Relaxed structures from a DFT study of interstitial Cr in LiNbO3 (R3c)

They can include metastable forms and reference structures, such as a clean host or a free molecule. Learned potentials proposed many of the starting structures, and made any amorphous part.

A periodic cell (CrLi38Nb38O114, charge +3, atomic moments summing to 2.7 μB), relaxed in r2SCAN:
191
Lattice="7.7065 10.3818 4.6279 12.8441 -1.4831 -4.6279 -5.1376 11.8649 -4.6279" pbc="T T T"
Cr 7.726 10.376 -9.089
O 8.428 9.003 -7.8
O 6.207 10.491 -7.793
O 8.568 11.63 -7.792
Li 5.14 8.911 -6.963
Li 7.727 13.338 -6.972
Li 10.301 8.907 -6.534
Nb 10.287 5.94 -6.232
Nb 2.568 10.37 -6.235
Nb 7.703 10.387 -6.183
Nb 10.259 14.843 -6.227
O 12.156 3.003 -5.357
O 9.28 4.594 -5.36
O 6.809 5.743 -5.368
O 11.952 5.757 -5.361
O 4.45 7.48 -5.37
O 1.547 9.036 -5.353
O 6.714 9.007 -5.389
O 4.251 10.207 -5.378
O 1.892 11.929 -5.368
O 7.007 11.923 -5.38
O 12.167 11.921 -5.373
O 4.134 13.479 -5.363
O 9.267 13.456 -5.383
O 11.947 14.64 -5.366
O 6.812 14.654 -5.366
O 11.873 17.921 -5.353
O 9.603 7.488 -5.343
O 11.845 9.036 -5.326
O -1 10.22 -5.341
O 9.379 10.204 -5.344
O 9.594 16.372 -5.345
Li 0.022 11.832 -4.675
Li 10.272 3.001 -4.638
Li 2.572 7.416 -4.62
Li 7.706 7.405 -4.623
Li 12.848 7.421 -4.618
Li 5.127 11.871 -4.621
Li 10.279 11.873 -4.621
Li 7.711 16.314 -4.618
Li 12.81 16.29 -4.64
Nb 10.21 0.062 -3.978
Li -2.57 10.358 -3.982
Nb -2.468 13.373 -3.982
Nb 15.371 17.685 -3.994
Nb 7.71 4.454 -3.923
Nb 12.85 4.45 -3.916
Nb 0.001 8.891 -3.923
Nb 5.119 8.894 -3.922
Nb 10.279 8.888 -3.85
Nb 2.544 13.334 -3.935
Nb 7.712 13.364 -3.917
Nb 12.832 13.359 -3.927
Nb 10.275 17.801 -3.911
O 5.822 1.54 -3.051
O 10.968 1.531 -3.052
O 8.702 3.084 -3.061
O 13.852 3.077 -3.058
O 11.167 4.261 -3.058
O 8.378 5.989 -3.05
O 6.123 7.537 -3.06
O 3.444 8.717 -3.056
O -1.729 8.82 -3.054
O 0.671 10.447 -3.063
O 5.808 10.443 -3.063
O 16.093 10.441 -3.061
O -1.656 11.899 -3.058
O 8.702 11.995 -3.057
O 0.86 13.165 -3.068
O 6.027 13.167 -3.063
O 11.168 13.176 -3.052
O 13.527 14.899 -3.063
O 11.276 16.437 -3.052
O 3.467 17.625 -3.056
O 13.741 17.639 -3.054
O 8.615 -0.168 -3.035
O 3.558 3.091 -3.05
O 6.02 4.264 -3.04
O 3.241 6 -3.048
O 13.533 5.984 -3.043
O 0.958 7.542 -3.031
O 11.267 7.519 -3.018
O 8.585 8.728 -3.032
O 13.737 8.711 -3.045
O 10.965 10.446 -3.033
O 3.545 11.995 -3.046
O 13.851 11.992 -3.045
O 16.318 13.178 -3.043
O -1.876 14.852 -3.024
O 3.241 14.896 -3.05
O 8.39 14.899 -3.044
O 0.989 16.438 -3.047
O 6.127 16.431 -3.049
O 16.392 16.448 -3.041
O 8.604 17.622 -3.037
O 10.956 19.354 -3.045
Li 7.696 1.5 -2.294
Li 0 5.936 -2.307
Li 5.133 5.947 -2.316
Li 10.268 5.923 -2.33
Li 15.407 5.927 -2.316
Li 2.563 10.373 -2.313
Li 7.696 10.393 -2.325
Li 12.84 10.379 -2.324
Li 0.011 14.839 -2.283
Li 5.15 14.812 -2.313
Li 10.273 14.837 -2.313
Li 15.405 14.825 -2.29
Li 7.727 19.261 -2.321
Nb 10.286 2.944 -1.624
Nb 0.023 2.995 -1.64
Nb 5.141 2.998 -1.634
Nb 2.568 7.413 -1.601
Nb 7.683 7.416 -1.605
Nb 12.858 7.404 -1.595
Nb 17.94 7.42 -1.638
Nb 0.001 11.86 -1.611
Nb 5.125 11.87 -1.622
Nb 10.273 11.877 -1.606
Nb 15.392 11.872 -1.645
Nb 2.59 16.271 -1.646
Nb 7.708 16.321 -1.601
Nb 12.838 16.319 -1.608
O 4.122 1.57 -0.759
O 9.371 7.223 -0.751
O 9.275 10.509 -0.755
O 6.813 11.691 -0.751
O 17.13 11.671 -0.763
O 1.887 17.895 -0.775
O 1.799 -0.032 -0.711
O 1.682 2.773 -0.74
O 6.795 2.785 -0.737
O 4.438 4.492 -0.722
O 9.584 4.502 -0.744
O 6.69 6.047 -0.737
O 11.863 6.036 -0.738
O 1.56 6.052 -0.741
O 4.234 7.236 -0.721
O 14.54 7.226 -0.733
O 1.883 8.961 -0.736
O 7 8.958 -0.749
O 12.172 8.952 -0.735
O 17.29 8.958 -0.743
O 19.654 10.411 -0.727
O 4.137 10.511 -0.742
O 14.435 10.507 -0.729
O 1.666 11.688 -0.735
O 11.958 11.692 -0.744
O 4.466 13.42 -0.737
O 9.591 13.422 -0.737
O 14.744 13.397 -0.738
O 1.582 14.964 -0.735
O 6.715 14.962 -0.724
O 11.85 14.957 -0.729
O 4.239 16.148 -0.732
O 9.379 16.149 -0.725
O 7.017 17.872 -0.737
O 4.169 19.458 -0.736
O 1.705 20.707 -0.729
Li 10.259 8.897 -0.154
Li 7.678 4.448 -0.022
Li 2.551 4.478 0.003
Li 5.13 8.909 -0.018
Li 15.403 8.874 -0.004
Li 2.579 13.35 -0.005
Li 12.842 13.347 -0.013
Li 7.712 13.352 -0.024
Li 5.148 17.796 -0.036
Nb 10.255 5.864 0.65
Nb 5.135 5.936 0.714
Nb 2.556 10.384 0.695
Nb 7.674 10.411 0.67
Nb 12.868 10.395 0.682
Nb 5.149 14.837 0.708
Nb 10.285 14.839 0.694
O 10.987 7.458 1.522
O 8.672 8.995 1.512
O 3.455 5.738 1.585
O 5.821 7.475 1.599
O 3.565 9.022 1.585
O 13.835 9.03 1.586
O 6.019 10.213 1.562
O 11.154 10.242 1.552
O 8.393 11.919 1.564
O 6.128 13.469 1.598
O 8.6 14.645 1.59
O 5.817 16.404 1.571
Li 7.697 7.407 2.255
Li 5.121 11.858 2.261
Li 10.269 11.887 2.264
Nb 10.288 8.84 2.772

A periodic cell (CrLi38Nb38O114, charge +5, atomic moments summing to 0.9 μB), relaxed in r2SCAN:
191
Lattice="7.7065 10.3818 4.6279 12.8441 -1.4831 -4.6279 -5.1376 11.8649 -4.6279" pbc="T T T"
Cr 7.696 10.355 -9.168
O 8.421 9.016 -7.814
O 6.262 10.509 -7.825
O 8.554 11.569 -7.811
Li 5.146 8.914 -6.965
Li 7.74 13.334 -6.963
Li 10.308 8.888 -6.537
Nb 10.307 5.931 -6.208
Nb 2.573 10.367 -6.217
Nb 7.717 10.384 -6.173
Nb 10.267 14.841 -6.207
O 6.818 5.742 -5.358
O 4.459 7.482 -5.369
O 6.718 9.004 -5.393
O 4.262 10.207 -5.376
O 1.904 11.934 -5.361
O 7.018 11.922 -5.377
O 12.171 11.924 -5.363
O 4.139 13.48 -5.354
O 9.276 13.453 -5.371
O 6.821 14.648 -5.362
O 11.959 14.639 -5.352
O 12.162 2.986 -5.341
O 9.289 4.59 -5.34
O 11.965 5.749 -5.349
O 9.609 7.483 -5.337
O 1.539 9.045 -5.346
O 11.853 9.035 -5.329
O -1.037 10.248 -5.315
O 9.393 10.198 -5.344
O 9.616 16.381 -5.34
O 11.912 17.943 -5.339
Li 0.03 11.834 -4.69
Li 10.282 3 -4.649
Li 2.573 7.434 -4.614
Li 7.715 7.406 -4.613
Li 12.84 7.407 -4.609
Li 5.136 11.867 -4.607
Li 10.281 11.873 -4.609
Li 7.736 16.309 -4.609
Li 12.832 16.31 -4.649
Nb 10.185 0.071 -3.989
Li -2.579 10.368 -4.004
Nb -2.462 13.394 -3.987
Nb 15.426 17.642 -3.964
Nb 12.859 4.442 -3.9
Nb 7.726 4.452 -3.907
Nb -0.006 8.892 -3.913
Nb 5.131 8.895 -3.914
Nb 2.547 13.333 -3.921
Nb 7.718 13.362 -3.904
Nb 12.84 13.375 -3.915
Nb 10.293 17.807 -3.904
Nb 10.283 8.892 -3.842
O 10.991 1.524 -3.057
O 8.707 3.072 -3.057
O 11.173 4.253 -3.052
O 3.452 8.712 -3.053
O -1.744 8.809 -3.052
O 5.811 10.442 -3.052
O 16.093 10.431 -3.056
O 0.665 10.453 -3.064
O 0.856 13.171 -3.068
O 6.034 13.164 -3.053
O 13.547 14.904 -3.056
O 11.302 16.445 -3.053
O 3.484 17.618 -3.053
O 13.765 17.659 -3.057
O 8.627 -0.16 -3.024
O 5.813 1.536 -3.033
O 3.559 3.098 -3.04
O 13.869 3.075 -3.045
O 6.025 4.257 -3.027
O 3.25 6.003 -3.033
O 8.387 5.986 -3.035
O 13.524 5.984 -3.034
O 6.136 7.541 -3.05
O 11.275 7.526 -3.012
O 0.962 7.555 -3.022
O 8.595 8.728 -3.024
O 13.731 8.725 -3.041
O 10.965 10.45 -3.026
O -1.663 11.901 -3.048
O 3.546 11.998 -3.032
O 8.707 11.996 -3.044
O 13.865 11.993 -3.035
O 11.183 13.18 -3.035
O 16.335 13.166 -3.029
O -1.876 14.845 -3.004
O 3.24 14.9 -3.032
O 8.395 14.899 -3.035
O 6.138 16.426 -3.039
O 16.389 16.402 -3.015
O 0.998 16.461 -3.028
O 8.629 17.615 -3.029
O 10.964 19.37 -3.045
Li 10.281 5.924 -2.352
Li 2.565 10.367 -2.356
Li 7.686 1.504 -2.275
Li 15.344 5.881 -2.31
Li 0.013 5.977 -2.305
Li 5.152 5.954 -2.304
Li 7.703 10.392 -2.321
Li 12.828 10.393 -2.301
Li 5.156 14.804 -2.297
Li 10.282 14.847 -2.33
Li 15.412 14.797 -2.259
Li 0.027 14.853 -2.272
Li 7.774 19.237 -2.32
Nb 17.765 7.441 -1.793
Nb 0.095 3.08 -1.713
Nb 10.308 2.908 -1.638
Nb 5.15 3.014 -1.627
Nb 2.576 7.419 -1.589
Nb 7.696 7.415 -1.595
Nb 12.86 7.406 -1.584
Nb -0.051 11.874 -1.64
Nb 5.13 11.871 -1.614
Nb 10.279 11.883 -1.598
Nb 15.382 11.87 -1.643
Nb 2.607 16.275 -1.637
Nb 7.718 16.318 -1.591
Nb 12.867 16.344 -1.618
O 4.096 1.564 -0.76
O 17.163 11.652 -0.775
O 1.907 17.942 -0.781
O 1.663 0.001 -0.673
O 1.683 2.787 -0.711
O 6.789 2.784 -0.722
O 4.448 4.498 -0.699
O 9.585 4.485 -0.748
O 11.873 6.033 -0.726
O 1.563 6.057 -0.735
O 6.693 6.057 -0.721
O 4.238 7.249 -0.699
O 9.383 7.221 -0.735
O 14.552 7.224 -0.736
O 12.175 8.95 -0.716
O 1.876 8.97 -0.737
O 7.018 8.963 -0.741
O 17.336 8.966 -0.737
O 4.136 10.513 -0.731
O 9.28 10.513 -0.74
O 14.442 10.509 -0.709
O 1.659 11.714 -0.741
O 6.815 11.686 -0.739
O 11.96 11.686 -0.73
O 4.48 13.424 -0.722
O 9.601 13.427 -0.727
O 14.761 13.392 -0.728
O 1.586 14.983 -0.724
O 6.728 14.963 -0.702
O 11.87 14.964 -0.723
O 4.245 16.151 -0.71
O 9.39 16.156 -0.715
O 7.028 17.881 -0.739
O 4.149 19.476 -0.721
Li 10.258 8.899 -0.234
Li 5.147 8.935 -0.115
Li 7.726 13.343 -0.064
Li 7.667 4.442 -0.018
Li 2.563 4.502 0.026
Li 15.392 8.869 0.017
Li 12.865 13.336 -0.01
Li 2.591 13.394 -0.01
Li 5.182 17.781 -0.033
Nb 10.247 5.794 0.607
Nb 2.473 10.476 0.617
Nb 5.144 5.946 0.728
Nb 7.691 10.416 0.675
Nb 12.867 10.392 0.699
Nb 5.162 14.831 0.724
Nb 10.357 14.856 0.66
O 11.014 7.427 1.539
O 8.665 8.993 1.544
O 3.468 5.739 1.6
O 5.845 7.499 1.634
O 3.497 9.011 1.581
O 13.841 9.032 1.596
O 6.021 10.218 1.57
O 11.145 10.238 1.588
O 8.41 11.925 1.562
O 6.138 13.452 1.63
O 8.621 14.666 1.598
O 5.827 16.4 1.587
Li 7.723 7.361 2.203
Li 5.101 11.872 2.208
Li 10.287 11.89 2.242
Nb 10.329 8.759 2.709
O 6.944 11.798 3.945
O 6.931 9.062 3.952

A periodic cell (CrLi16Nb16O48, charge +4, atomic moments summing to 1.8 μB), relaxed in r2SCAN:
81
Lattice="-5.1376 -8.8986 0 -10.2753 0 0 -5.1376 -2.9662 -9.2559" pbc="T T T"
Li -10.264 -2.984 -8.718
Nb -15.41 -5.906 -8.575
Nb -17.996 -10.389 -8.521
Nb -12.884 -10.347 -8.534
Nb -10.278 -5.905 -8.528
O -9.388 -10.561 -7.654
O -17.289 -8.821 -7.732
O -12.21 -8.818 -7.671
O -9.289 -7.261 -7.658
O -11.979 -6.088 -7.708
O -6.831 -6.053 -7.669
O -14.732 -4.384 -7.653
O -6.734 -2.828 -7.704
O -14.52 -10.574 -7.595
O -14.468 -7.276 -7.638
O -9.632 -4.387 -7.58
O -11.857 -2.805 -7.583
Li -10.301 -8.876 -7.431
Li -15.447 -8.941 -6.936
Li -12.808 -4.43 -6.932
Li -7.754 -4.364 -6.95
Nb -12.952 -7.369 -6.278
Nb -7.622 -7.293 -6.329
Nb -5.136 -3.025 -6.284
Nb -10.29 -2.954 -6.119
O -11.048 -10.329 -5.37
O -8.598 -8.846 -5.43
O -16.296 -7.583 -5.358
O -11.159 -7.505 -5.403
O -6.161 -4.338 -5.356
O -16.078 -10.285 -5.29
O -13.809 -8.725 -5.313
O -8.396 -5.927 -5.311
O -13.547 -5.832 -5.347
O -11.31 -4.298 -5.27
O -8.603 -3.157 -5.287
O -13.809 -3.113 -5.314
Li -10.281 -5.844 -4.67
Li -12.914 -10.381 -4.643
Li -5.144 -5.924 -4.577
Li -12.765 -1.534 -4.64
Nb -10.193 -8.862 -4.448
Nb -15.456 -8.825 -3.907
Nb -12.906 -4.473 -3.897
Nb -7.636 -4.428 -3.921
O -9.401 -4.666 -3.052
O -6.824 -9.046 -3.001
O -9.69 -7.481 -2.986
O -14.745 -7.312 -3.033
O -11.909 -5.787 -2.967
O -6.726 -5.81 -3.019
O -4.294 -4.617 -3.022
O -7.031 -2.911 -2.983
O -12.257 -2.844 -3.036
O -9.238 -1.302 -3.026
O -11.791 -9.052 -2.913
O -4.285 -1.196 -2.937
Li -10.317 -2.93 -2.43
Li -12.916 -7.373 -2.326
Li -7.711 -7.385 -2.339
Li -5.147 -2.968 -2.314
Cr -10.366 -8.853 -1.789
Nb -10.24 -5.791 -1.673
Nb -5.163 -5.92 -1.582
Nb -7.819 -1.49 -1.614
Nb -2.552 -1.518 -1.621
O -8.671 -8.859 -0.782
O -11.115 -7.483 -0.78
O -13.533 -8.843 -0.702
O -6.199 -7.279 -0.726
O -13.743 -6.156 -0.723
O -8.648 -6.104 -0.712
O -10.999 -4.368 -0.71
O -5.811 -4.354 -0.711
O -8.72 -2.875 -0.707
O -3.58 -2.813 -0.714
O -11.184 -1.624 -0.705
O -5.99 -1.449 -0.746
Li -2.616 -4.48 -0.059
Li -5.177 -8.833 -0.023
Li -7.67 -4.449 -0.011

A periodic cell (CrLi16Nb16O48, charge +6), relaxed in r2SCAN:
81
Lattice="-5.1376 -8.8986 0 -10.2753 0 0 -5.1376 -2.9662 -9.2559" pbc="T T T"
Li -10.26 -2.968 -9.201
Nb -15.363 -5.98 -9.088
Nb -12.888 -10.488 -8.558
Nb -17.839 -10.357 -8.567
Nb -10.341 -5.827 -8.563
O -9.359 -10.598 -7.686
O -12.209 -8.816 -7.69
O -9.22 -7.244 -7.685
O -14.525 -10.581 -7.639
O -17.248 -8.842 -7.594
O -14.537 -7.118 -7.562
O -11.954 -6.074 -7.6
O -9.594 -4.366 -7.644
O -6.738 -2.863 -7.576
O -11.831 -2.842 -7.637
O -6.581 -6.083 -7.523
O -14.831 -4.584 -7.538
Li -10.273 -8.879 -7.161
Li -15.37 -8.948 -6.97
Li -12.792 -4.399 -6.955
Li -7.771 -4.433 -6.973
Nb -12.754 -7.55 -6.34
Nb -7.868 -7.431 -6.329
Cr -15.442 -5.891 -6.325
Nb -5.045 -2.791 -6.35
Nb -10.274 -2.964 -6.194
O -13.896 -5.929 -5.454
O -13.869 -8.716 -5.354
O -16.167 -7.245 -5.439
O -5.896 -4.598 -5.416
O -11.333 -4.322 -5.352
O -16.048 -10.275 -5.341
O -10.967 -10.324 -5.336
O -8.691 -8.796 -5.347
O -11.166 -7.585 -5.346
O -8.31 -5.881 -5.342
O -13.771 -3.196 -5.345
O -8.58 -3.212 -5.334
Li -17.916 -10.359 -4.653
Li -10.329 -5.902 -4.675
Li -7.706 -1.548 -4.674
Li -5.124 -5.949 -4.016
Nb -15.361 -8.926 -3.87
Nb -10.262 -8.907 -3.948
Nb -7.745 -4.468 -3.862
Nb -12.836 -4.397 -3.873
O -6.809 -9.063 -3.095
O -11.85 -5.819 -3.095
O -6.997 -2.909 -3.096
O -11.948 -9.053 -3.042
O -14.752 -7.37 -2.961
O -9.566 -7.364 -3.043
O -6.697 -5.777 -2.956
O -4.208 -4.66 -2.965
O -9.387 -4.634 -3
O -12.161 -2.887 -3.018
O -9.262 -1.367 -3.002
O -4.152 -1.36 -3.026
Li -10.272 -2.963 -2.785
Li -12.874 -7.359 -2.36
Li -7.636 -7.417 -2.356
Li -5.145 -3.023 -2.356
Nb -10.237 -6.051 -1.681
Nb -2.647 -1.454 -1.653
Nb -7.61 -1.387 -1.679
Nb -5.131 -5.939 -1.476
O -11.055 -4.437 -0.765
O -8.596 -2.917 -0.773
O -13.495 -8.908 -0.668
O -8.399 -8.807 -0.726
O -11.268 -7.342 -0.728
O -8.661 -6.103 -0.676
O -3.52 -2.788 -0.682
O -5.987 -1.653 -0.723
O -11.147 -1.589 -0.736
O -6.144 -7.29 -0.638
O -13.719 -6.146 -0.65
O -5.779 -4.374 -0.644
Li -15.374 -8.838 -0.111
Li -7.625 -4.53 -0.105
Li -2.665 -4.461 -0.116

A periodic cell (CrLi16Nb16O48, charge +3, atomic moments summing to 2.7 μB), relaxed in r2SCAN:
81
Lattice="-5.1376 -8.8986 0 -10.2753 0 0 -5.1376 -2.9662 -9.2559" pbc="T T T"
Li -15.38 -2.99 -9.234
Nb -10.229 -5.955 -9.043
Nb -17.985 -10.441 -8.553
Nb -12.755 -10.412 -8.557
Nb -15.404 -5.908 -8.555
O -14.487 -10.654 -7.692
O -9.377 -10.592 -7.68
O -17.321 -8.836 -7.689
O -14.341 -7.286 -7.69
O -6.776 -6.12 -7.652
O -14.693 -4.395 -7.679
O -6.674 -2.891 -7.676
O -12.118 -8.891 -7.644
O -9.339 -7.212 -7.624
O -11.785 -6.124 -7.62
O -9.62 -4.55 -7.624
O -11.85 -2.868 -7.641
Li -15.388 -8.921 -7.063
Li -10.234 -8.944 -6.979
Li -12.832 -4.474 -6.997
Li -7.672 -4.464 -6.99
Cr -10.254 -5.959 -6.411
Nb -7.642 -7.498 -6.281
Nb -12.887 -7.443 -6.287
Nb -10.215 -2.92 -6.287
Nb -5.111 -2.99 -6.235
O -16.086 -10.352 -5.361
O -10.908 -10.32 -5.374
O -13.803 -8.823 -5.369
O -8.661 -8.792 -5.363
O -16.269 -7.606 -5.362
O -11.073 -7.45 -5.393
O -13.493 -5.92 -5.36
O -8.545 -5.928 -5.397
O -11.129 -4.5 -5.399
O -6.137 -4.35 -5.371
O -13.702 -3.207 -5.366
O -8.592 -3.174 -5.356
Li -15.399 -5.916 -4.67
Li -12.837 -1.543 -4.676
Li -7.636 -1.515 -4.672
Li -10.242 -5.966 -4.108
Nb -15.375 -8.919 -3.976
Nb -10.235 -8.908 -3.928
Nb -12.8 -4.49 -3.933
Nb -7.695 -4.468 -3.93
O -11.936 -9.091 -3.108
O -6.78 -9.091 -3.062
O -6.691 -5.852 -3.104
O -4.201 -4.685 -3.066
O -12.115 -2.931 -3.107
O -7.014 -2.933 -3.065
O -9.273 -1.392 -3.052
O -4.11 -1.368 -3.06
O -14.687 -7.402 -3.047
O -9.585 -7.388 -2.983
O -11.811 -5.815 -2.983
O -9.335 -4.676 -2.98
Li -5.101 -2.995 -2.749
Li -12.766 -7.437 -2.331
Li -7.703 -7.395 -2.331
Li -10.262 -3.035 -2.334
Nb -5.089 -6.035 -1.683
Nb -7.763 -1.484 -1.68
Nb -2.473 -1.436 -1.691
Nb -10.25 -5.956 -1.508
O -6.119 -7.34 -0.756
O -5.879 -4.443 -0.799
O -3.468 -2.93 -0.811
O -5.99 -1.61 -0.797
O -8.353 -8.912 -0.721
O -13.504 -8.846 -0.749
O -11.261 -7.32 -0.682
O -8.567 -6.156 -0.675
O -13.757 -6.123 -0.713
O -10.921 -4.401 -0.68
O -8.643 -2.841 -0.723
O -11.124 -1.693 -0.746
Li -10.239 -8.862 -0.032
Li -12.764 -4.508 -0.009
Li -7.734 -4.49 -0.035

A periodic cell (CrLi16Nb16O48, charge +3, atomic moments summing to 2.7 μB), relaxed in r2SCAN:
81
Lattice="-5.1376 -8.8986 0 -10.2753 0 0 -5.1376 -2.9662 -9.2559" pbc="T T T"
Li -7.684 -7.405 -9.17
Li -10.267 -2.935 -8.804
Nb -17.944 -10.382 -8.515
Nb -12.814 -10.369 -8.461
Nb -15.355 -5.913 -8.541
Nb -10.25 -5.882 -8.519
O -9.352 -10.564 -7.67
O -17.263 -8.821 -7.692
O -12.104 -8.83 -7.657
O -14.368 -7.285 -7.666
O -9.235 -7.241 -7.673
O -11.925 -6.08 -7.663
O -6.757 -6.094 -7.666
O -6.698 -2.863 -7.667
O -14.484 -10.538 -7.602
O -14.681 -4.375 -7.647
O -9.576 -4.351 -7.613
O -11.809 -2.811 -7.586
Li -10.192 -8.87 -7.085
Li -15.401 -8.861 -6.954
Li -7.703 -4.456 -6.932
Li -12.789 -4.426 -6.95
Nb -12.819 -7.377 -6.245
Nb -7.642 -7.37 -6.246
Nb -5.092 -3.014 -6.249
Nb -10.256 -2.943 -6.13
O -10.954 -10.329 -5.385
O -8.644 -8.784 -5.413
O -16.252 -7.589 -5.363
O -11.124 -7.535 -5.358
O -8.338 -5.857 -5.352
O -16.074 -10.31 -5.268
O -13.782 -8.739 -5.327
O -13.495 -5.846 -5.334
O -11.236 -4.326 -5.285
O -6.084 -4.325 -5.313
O -13.716 -3.138 -5.319
O -8.562 -3.129 -5.29
Li -17.959 -10.36 -4.654
Li -10.205 -5.911 -4.651
Li -12.822 -10.37 -4.596
Li -15.38 -5.945 -4.647
Nb -10.242 -8.931 -4.136
Nb -15.342 -8.842 -3.919
Nb -12.83 -4.451 -3.937
Nb -7.683 -4.418 -3.906
O -11.807 -9.069 -3.004
O -6.791 -8.929 -2.993
O -9.474 -7.428 -2.99
O -14.691 -7.307 -3.039
O -6.772 -5.89 -2.99
O -11.833 -5.814 -3.009
O -9.356 -4.644 -3.03
O -4.239 -4.611 -3.029
O -12.134 -2.879 -3.043
O -6.984 -2.916 -3.001
O -9.214 -1.304 -3.021
O -4.109 -1.284 -3.03
Li -12.823 -7.453 -2.329
Li -10.194 -2.934 -2.329
Li -5.113 -2.916 -2.334
Cr -7.693 -7.405 -2.103
Li -10.242 -8.909 -1.629
Nb -10.325 -5.899 -1.628
Nb -5.051 -5.852 -1.603
Nb -2.496 -1.561 -1.641
Nb -7.673 -1.465 -1.589
O -8.394 -8.781 -0.815
O -6.17 -7.286 -0.802
O -8.539 -6.154 -0.8
O -13.476 -8.814 -0.721
O -11.166 -7.359 -0.716
O -13.709 -6.099 -0.697
O -10.926 -4.394 -0.694
O -5.778 -4.353 -0.716
O -8.656 -2.833 -0.718
O -3.516 -2.808 -0.703
O -11.119 -1.651 -0.727
O -5.946 -1.55 -0.716
Li -15.376 -8.871 -0.054
Li -7.669 -4.446 -0.041

A periodic cell (CrLi16Nb16O48, charge +6), relaxed in HSE06:
81
Lattice="-5.1376 -8.8986 0 -10.2753 0 0 -5.1376 -2.9662 -9.2559" pbc="T T T"
Li -17.928 -7.404 -9.142
Li -10.26 -2.914 -8.84
Nb -17.956 -10.379 -8.514
Nb -15.332 -5.952 -8.533
Nb -10.195 -5.869 -8.531
Nb -12.79 -10.376 -8.442
O -9.281 -10.614 -7.65
O -12.117 -8.854 -7.651
O -17.307 -8.85 -7.68
O -9.203 -7.179 -7.67
O -11.864 -6.116 -7.655
O -6.688 -6.15 -7.659
O -6.66 -2.832 -7.668
O -14.435 -10.566 -7.593
O -14.327 -7.227 -7.641
O -14.687 -4.403 -7.645
O -9.619 -4.369 -7.612
O -11.773 -2.768 -7.576
Li -10.146 -8.871 -7.22
Li -15.383 -8.831 -7.089
Li -7.699 -4.488 -7.075
Li -12.763 -4.425 -6.995
Nb -12.681 -7.304 -6.305
Nb -5.07 -3.142 -6.295
Nb -7.628 -7.383 -6.237
Nb -10.343 -2.882 -6.172
O -10.944 -10.411 -5.386
O -8.654 -8.738 -5.39
O -8.277 -5.877 -5.353
O -13.725 -8.705 -5.33
O -16.272 -7.628 -5.346
O -11.105 -7.589 -5.32
O -13.365 -5.884 -5.321
O -6.08 -4.329 -5.29
O -11.245 -4.233 -5.28
O -13.767 -3.216 -5.308
O -8.605 -3.12 -5.293
O -16.04 -10.311 -5.209
Li -15.298 -5.942 -4.753
Li -10.214 -5.87 -4.772
Li -17.975 -10.412 -4.738
Li -12.816 -10.378 -4.626
Nb -10.274 -9.129 -4.261
Nb -15.111 -8.793 -4.083
Nb -7.799 -4.287 -4.059
Nb -12.797 -4.446 -3.911
O -11.699 -9.073 -3.019
O -14.737 -7.322 -3.037
O -11.74 -5.75 -3.006
O -9.287 -4.705 -3.036
O -4.191 -4.703 -3.034
O -7.035 -2.961 -3.021
O -12.196 -2.861 -3.041
O -9.179 -1.223 -3.029
O -4.061 -1.227 -3.05
O -6.86 -8.685 -2.895
O -9.16 -7.431 -2.899
O -6.908 -6.061 -2.924
Li -12.736 -7.469 -2.371
Li -5.135 -2.968 -2.389
Li -10.18 -2.869 -2.368
Cr -7.638 -7.38 -2.236
Li -10.228 -8.974 -1.681
Nb -10.309 -5.855 -1.593
Nb -4.969 -5.862 -1.581
Nb -2.506 -1.586 -1.605
Nb -7.659 -1.468 -1.577
O -8.297 -8.767 -0.824
O -11.113 -7.31 -0.752
O -6.2 -7.237 -0.826
O -8.509 -6.226 -0.821
O -13.388 -8.823 -0.723
O -13.705 -6.125 -0.668
O -10.861 -4.418 -0.652
O -5.7 -4.397 -0.738
O -8.653 -2.773 -0.717
O -3.501 -2.774 -0.677
O -11.156 -1.686 -0.745
O -5.963 -1.603 -0.728
Li -15.361 -8.898 -0.129
Li -7.612 -4.442 -0.127
